Relaxed structures: Cd2AsCl

In Cd2AsCl, every As atom was replaced by P, Sb or Bi. Each began in the structure of Cd2AsCl, and the atoms and the lattice relaxed within its symmetry.

Cd2AsCl (R3m), relaxed in PBEsol (Quantum ESPRESSO):
{"group": "R3m", "cell": {"a": 4.416, "c": 20.446}, "sites": [["As", "3a", 0, 0, 0.8649], ["Cd", "3a", 0, 0, 0.5214], ["Cd", "3a", 0, 0, 0.9885], ["Cl", "3a", 0, 0, 0.3751]]}

Cd2BiCl (R3m), unstable to distortion according to a learned potential, relaxed in PBEsol (Quantum ESPRESSO):
{"group": "R3m", "cell": {"a": 4.797, "c": 20.501}, "sites": [["Bi", "3a", 0, 0, 0.8635], ["Cd", "3a", 0, 0, 0.5119], ["Cd", "3a", 0, 0, 0.9994], ["Cl", "3a", 0, 0, 0.3751]]}

Cd2PCl (R3m), held on the lattice of Cd2AsCl, relaxed in PBEsol (Quantum ESPRESSO):
{"group": "R3m", "cell": {"a": 4.414, "c": 20.446}, "sites": [["Cd", "3a", 0, 0, 0.5242], ["Cd", "3a", 0, 0, 0.9857], ["Cl", "3a", 0, 0, 0.3738], ["P", "3a", 0, 0, 0.8663]]}
